Relaxed structures: AgZn3InS5

In AgZn3InS5, one S atom in 20 (site 2 of 10) was replaced by Se, Sb or Bi. All runs used one cell of 40 atoms, in which the atoms and the lattice relaxed.

Se substituting for S (site 2 of 10) in AgZn3InS5 (P1), 1 in 20, relaxed in HSE06:
40
Lattice="6.4738 -6.845 -0.0053 6.4796 6.8414 0.0059 0.0086 3.4293 9.9068" pbc="T T T"
Ag 6.489 0.012 0.004
Zn 3.239 2.323 0.046
S 5.589 -4.425 0.109
Zn 9.715 2.313 0.067
S 5.591 2.428 0.108
S 8.833 -3.475 2.002
In 3.238 -1.121 1.97
In 9.713 -1.121 1.96
S 8.835 3.371 2.027
Zn 6.418 -3.434 2.066
S 5.706 -1.201 2.13
Zn 6.425 3.415 2.066
S 5.707 5.648 2.135
S 2.346 0.089 3.897
S 8.813 0.102 3.887
S 5.63 2.245 3.946
S 12.063 2.242 3.944
Zn 6.456 0.024 3.997
Zn 3.26 2.246 3.955
Zn 9.69 2.272 4.008
Zn 6.464 6.882 3.996
Zn 6.418 -3.469 5.855
S 5.768 -1.185 5.893
Se 2.371 3.318 5.92
S 8.833 3.257 5.917
Zn 6.505 3.358 5.866
S 5.841 5.648 5.9
Ag 3.205 -1.185 5.975
Ag 9.776 -1.061 5.965
S 5.609 2.326 7.785
S 12.037 2.327 7.782
In 6.472 0.029 7.934
Zn 3.263 2.274 7.912
Zn 9.684 2.305 7.857
In 6.485 6.895 7.944
S 8.938 0.087 8.096
S 8.952 6.91 8.113
S 2.577 3.498 9.833
S 9.048 3.498 9.819
Ag 0.022 3.431 9.894

Se substituting for S (site 2 of 10) in AgZn3InS5 (P1), 1 in 20, relaxed in PBEsol:
40
Lattice="6.3972 -6.7469 -0.004 6.4014 6.742 0.0025 0.0066 3.3766 9.7719" pbc="T T T"
Ag 6.418 0.012 0.003
Zn 3.198 2.291 0.047
S 5.516 -4.4 0.128
Zn 9.597 2.282 0.068
S 5.517 2.354 0.125
In 3.199 -1.107 1.941
In 9.598 -1.11 1.93
S 8.718 -3.455 1.985
Zn 6.346 -3.392 2.041
S 8.72 3.294 2.006
Zn 6.352 3.358 2.038
S 5.67 -1.174 2.078
S 5.671 5.575 2.08
Zn 6.379 0.019 3.941
S 2.316 0.084 3.891
S 8.706 0.094 3.876
Zn 3.22 2.213 3.904
S 5.556 2.205 3.89
S 11.913 2.201 3.887
Zn 6.386 6.78 3.936
Zn 9.572 2.239 3.956
Zn 6.335 -3.423 5.768
S 5.667 -1.182 5.797
S 8.725 3.233 5.836
Se 2.339 3.293 5.841
Zn 6.422 3.308 5.778
S 5.742 5.554 5.802
Ag 3.175 -1.169 5.896
Ag 9.671 -1.037 5.886
S 5.54 2.33 7.693
Zn 9.57 2.275 7.743
S 11.891 2.332 7.69
In 6.394 0.023 7.83
Zn 3.226 2.24 7.798
In 6.405 6.794 7.838
S 8.86 0.076 7.965
S 8.875 6.796 7.977
S 2.513 3.456 9.667
S 8.907 3.456 9.656
Ag 0.028 3.378 9.759

Se substituting for S (site 2 of 10) in AgZn3InS5 (P1), 1 in 20, relaxed in r2SCAN:
40
Lattice="6.452 -6.799 -0.0082 6.4544 6.7922 0.0075 0.0068 3.4088 9.8526" pbc="T T T"
Ag 6.471 0.01 0.002
S 5.558 -4.403 0.12
Zn 3.225 2.311 0.054
Zn 9.678 2.301 0.075
S 5.558 2.404 0.122
In 9.678 -1.119 1.943
S 8.795 -3.47 2
In 3.227 -1.116 1.954
S 8.796 3.33 2.026
Zn 6.401 -3.416 2.057
S 5.699 -1.193 2.119
Zn 6.406 3.387 2.059
S 5.697 5.608 2.126
S 2.33 0.093 3.889
S 8.773 0.1 3.875
Zn 3.249 2.229 3.938
S 5.604 2.224 3.918
S 12.016 2.219 3.917
Zn 6.434 0.022 3.976
Zn 9.656 2.251 3.988
Zn 6.44 6.832 3.977
Zn 6.392 -3.447 5.809
Zn 6.477 3.331 5.823
Ag 3.197 -1.178 5.947
S 5.742 -1.184 5.855
Ag 9.752 -1.043 5.935
S 8.792 3.23 5.881
Se 2.353 3.299 5.885
S 5.819 5.601 5.865
S 5.58 2.331 7.736
S 11.984 2.331 7.731
Zn 9.65 2.294 7.806
In 6.447 0.029 7.892
Zn 3.252 2.266 7.86
In 6.459 6.85 7.905
S 8.914 0.089 8.054
S 8.929 6.866 8.071
S 9.011 3.488 9.744
Ag 0.028 3.408 9.836
S 2.564 3.488 9.756

Sb substituting for S (site 2 of 10) in AgZn3InS5 (P1), 1 in 20, spin-polarized, relaxed in HSE06:
40
Lattice="6.555 -6.8418 -0.0053 6.4932 6.7742 0.0021 -0.011 3.409 9.992" pbc="T T T"
S 2.591 0.028 0.007
Zn 3.261 2.274 0.024
S 5.641 -4.452 0.102
Ag 6.552 -0.002 0.057
Zn 9.777 2.247 0.064
S 5.616 2.396 0.088
S 8.906 -3.514 1.942
In 9.81 -1.188 1.951
S 8.886 3.284 2.044
Zn 6.472 -3.472 2.076
In 3.276 -1.147 2.053
Zn 6.481 3.368 2.052
S 5.725 5.596 2.149
S 5.75 -1.236 2.161
S 8.865 -0.007 3.901
S 2.36 0.107 3.944
S 5.72 2.193 3.932
Zn 3.349 2.269 3.878
Zn 6.495 -0.036 4.038
Zn 9.717 2.188 4.028
S 12.088 2.16 3.951
Zn 6.484 6.829 4.016
Zn 6.36 -3.422 5.889
Zn 6.533 3.27 5.909
Ag 3.137 -1.177 6.046
S 5.705 -1.149 5.951
Ag 9.966 -0.937 5.983
S 8.871 3.159 5.964
Sb 2.358 3.31 5.984
S 5.904 5.59 5.96
S 12.055 2.255 7.841
Zn 9.708 2.217 7.93
S 5.713 2.29 7.894
In 6.502 -0.032 8.005
In 6.513 6.856 8.022
S 8.981 -0.025 8.135
Zn 3.367 2.284 8.1
S 8.983 6.844 8.211
Ag 0.015 3.386 9.949
S 9.091 3.412 9.903

Sb substituting for S (site 2 of 10) in AgZn3InS5 (P1), 1 in 20, spin-polarized, relaxed in PBEsol:
40
Lattice="6.4843 -6.7452 -0.001 6.4194 6.675 -0.0007 -0.0109 3.3548 9.8502" pbc="T T T"
Zn 3.225 2.23 0.02
S 5.581 -4.428 0.125
Ag 6.483 -0.004 0.056
Zn 9.674 2.213 0.068
S 5.55 2.327 0.105
S 8.796 -3.501 1.918
In 9.706 -1.18 1.921
In 3.239 -1.127 2.038
S 8.777 3.205 2.018
Zn 6.413 3.309 2.027
Zn 6.407 -3.43 2.054
S 5.716 -1.213 2.106
S 5.694 5.52 2.093
Zn 3.309 2.246 3.831
S 8.76 -0.012 3.88
S 2.33 0.117 3.946
S 11.947 2.124 3.901
S 5.647 2.153 3.881
Zn 6.422 -0.043 3.98
Zn 9.609 2.154 3.975
Zn 6.412 6.732 3.951
Zn 6.301 -3.378 5.802
S 5.602 -1.151 5.844
Zn 6.452 3.214 5.823
Ag 9.873 -0.914 5.899
S 8.766 3.128 5.88
Sb 2.341 3.314 5.903
S 5.824 5.496 5.853
Ag 3.1 -1.172 5.963
S 11.919 2.258 7.744
Zn 9.602 2.187 7.815
S 5.646 2.28 7.799
In 6.431 -0.046 7.892
In 6.446 6.76 7.913
S 8.911 -0.036 8.008
Zn 3.328 2.241 7.971
S 8.917 6.725 8.072
S 8.957 3.365 9.742
Ag 0.023 3.325 9.807
S 2.52 3.379 9.836

Sb substituting for S (site 2 of 10) in AgZn3InS5 (P1), 1 in 20, spin-polarized, relaxed in r2SCAN:
40
Lattice="6.5325 -6.8007 -0.0054 6.4659 6.7287 0.0032 -0.0115 3.3882 9.9413" pbc="T T T"
Zn 3.246 2.257 0.028
S 5.616 -4.436 0.12
Ag 6.531 -0.002 0.061
Zn 9.742 2.232 0.072
S 5.585 2.377 0.104
S 8.863 -3.517 1.934
In 9.775 -1.188 1.935
In 3.266 -1.142 2.049
S 8.842 3.241 2.039
Zn 6.454 -3.461 2.072
Zn 6.457 3.339 2.05
S 5.717 5.557 2.139
S 5.745 -1.236 2.152
S 8.822 -0.008 3.888
S 2.345 0.115 3.942
S 12.035 2.138 3.935
S 5.687 2.171 3.912
Zn 3.331 2.259 3.867
Zn 6.469 -0.038 4.018
Zn 9.68 2.167 4.008
Zn 6.458 6.785 3.994
Zn 6.348 -3.4 5.848
S 5.669 -1.15 5.907
S 8.827 3.129 5.928
Zn 6.504 3.239 5.871
S 5.888 5.544 5.919
Ag 3.117 -1.178 6.025
Ag 9.942 -0.92 5.955
Sb 2.353 3.317 5.952
S 12 2.257 7.791
Zn 9.67 2.206 7.883
S 5.685 2.291 7.852
In 6.475 -0.037 7.966
Zn 3.354 2.277 8.045
In 6.49 6.815 7.986
S 8.958 -0.023 8.101
S 8.964 6.803 8.176
S 9.051 3.397 9.833
Ag 0.025 3.356 9.889
S 2.57 3.417 9.936

Bi substituting for S (site 2 of 10) in AgZn3InS5 (P1), 1 in 20, spin-polarized, relaxed in HSE06:
40
Lattice="6.5663 -6.8482 -0.0038 6.5026 6.7788 0.0006 -0.0115 3.4096 10.0077" pbc="T T T"
S 2.597 0.025 0.021
Zn 3.27 2.272 0.014
S 5.652 -4.46 0.101
Ag 6.565 -0.001 0.065
Zn 9.795 2.238 0.068
S 5.626 2.397 0.083
S 8.92 -3.521 1.931
In 9.829 -1.196 1.956
S 8.899 3.283 2.043
Zn 6.495 3.369 2.049
Zn 6.482 -3.479 2.076
In 3.282 -1.154 2.066
S 5.758 -1.242 2.165
S 5.734 5.597 2.152
Zn 3.373 2.261 3.848
S 8.876 -0.011 3.901
S 5.741 2.19 3.931
S 12.093 2.154 3.945
Zn 6.507 -0.044 4.043
S 2.365 0.107 3.951
Zn 9.718 2.186 4.028
Zn 6.497 6.834 4.018
Zn 6.305 -3.425 5.893
Zn 6.541 3.27 5.917
S 5.697 -1.14 5.96
Ag 10.021 -0.856 5.986
S 8.882 3.155 5.973
Bi 2.351 3.318 6.002
S 5.929 5.599 5.969
Ag 3.127 -1.178 6.06
Zn 9.711 2.214 7.949
S 5.738 2.286 7.913
S 12.061 2.252 7.861
In 6.516 -0.042 8.017
In 6.527 6.865 8.036
S 8.994 -0.031 8.147
Zn 3.399 2.264 8.156
S 8.998 6.839 8.234
S 9.104 3.407 9.925
Ag 0.017 3.384 9.965

Bi substituting for S (site 2 of 10) in AgZn3InS5 (P1), 1 in 20, spin-polarized, relaxed in PBEsol:
40
Lattice="6.4966 -6.7514 0.001 6.4297 6.6793 -0.0027 -0.0114 3.3546 9.8653" pbc="T T T"
S 2.537 0.019 0.001
Zn 3.234 2.226 0.01
S 5.593 -4.437 0.124
Ag 6.496 -0.002 0.065
Zn 9.695 2.203 0.073
S 5.56 2.328 0.099
S 8.81 -3.508 1.906
In 9.728 -1.189 1.925
S 8.791 3.203 2.017
Zn 6.428 3.309 2.022
Zn 6.417 -3.436 2.054
S 5.724 -1.219 2.11
In 3.244 -1.133 2.055
S 5.705 5.52 2.095
Zn 3.336 2.239 3.797
S 8.773 -0.019 3.881
S 11.952 2.117 3.893
S 5.67 2.15 3.879
Zn 6.434 -0.051 3.983
S 2.335 0.123 3.955
Zn 9.61 2.149 3.975
Zn 6.426 6.738 3.951
Zn 6.241 -3.382 5.805
Zn 6.461 3.212 5.831
S 5.593 -1.141 5.851
Ag 9.936 -0.826 5.901
S 8.779 3.124 5.89
Bi 2.335 3.328 5.922
S 5.853 5.505 5.861
Ag 3.088 -1.173 5.974
Zn 9.605 2.183 7.834
S 5.674 2.273 7.816
S 11.925 2.254 7.764
In 6.446 -0.059 7.903
In 6.462 6.77 7.926
S 8.926 -0.043 8.018
Zn 3.364 2.217 8.031
S 8.934 6.718 8.095
Ag 0.026 3.321 9.823
S 8.971 3.359 9.765

Bi substituting for S (site 2 of 10) in AgZn3InS5 (P1), 1 in 20, spin-polarized, relaxed in r2SCAN:
40
Lattice="6.5452 -6.8073 -0.0036 6.4757 6.7325 0.0016 -0.0121 3.3884 9.9573" pbc="T T T"
S 2.588 0.024 0.011
Zn 3.255 2.254 0.019
S 5.627 -4.445 0.118
Ag 6.544 -0.001 0.072
Zn 9.761 2.223 0.076
S 5.595 2.378 0.099
S 8.878 -3.524 1.923
In 9.795 -1.197 1.939
S 8.856 3.239 2.039
Zn 6.472 3.339 2.047
Zn 6.464 -3.468 2.073
In 3.272 -1.15 2.064
S 5.727 5.557 2.141
S 5.753 -1.243 2.156
Zn 3.356 2.251 3.836
S 8.834 -0.014 3.888
S 2.349 0.117 3.949
S 12.041 2.13 3.929
S 5.71 2.168 3.911
Zn 6.482 -0.046 4.023
Zn 9.683 2.163 4.008
Zn 6.471 6.789 3.995
Zn 6.291 -3.403 5.852
S 5.66 -1.14 5.915
S 8.84 3.122 5.938
Zn 6.512 3.237 5.879
S 5.915 5.552 5.929
Ag 3.105 -1.18 6.038
Ag 10.005 -0.828 5.957
Bi 2.347 3.331 5.972
S 12.006 2.252 7.81
Zn 9.674 2.201 7.903
S 5.712 2.285 7.871
In 6.489 -0.049 7.978
In 6.505 6.824 8
S 8.972 -0.031 8.113
Zn 3.389 2.256 8.105
S 8.981 6.797 8.2
Ag 0.028 3.352 9.904
S 9.065 3.39 9.857
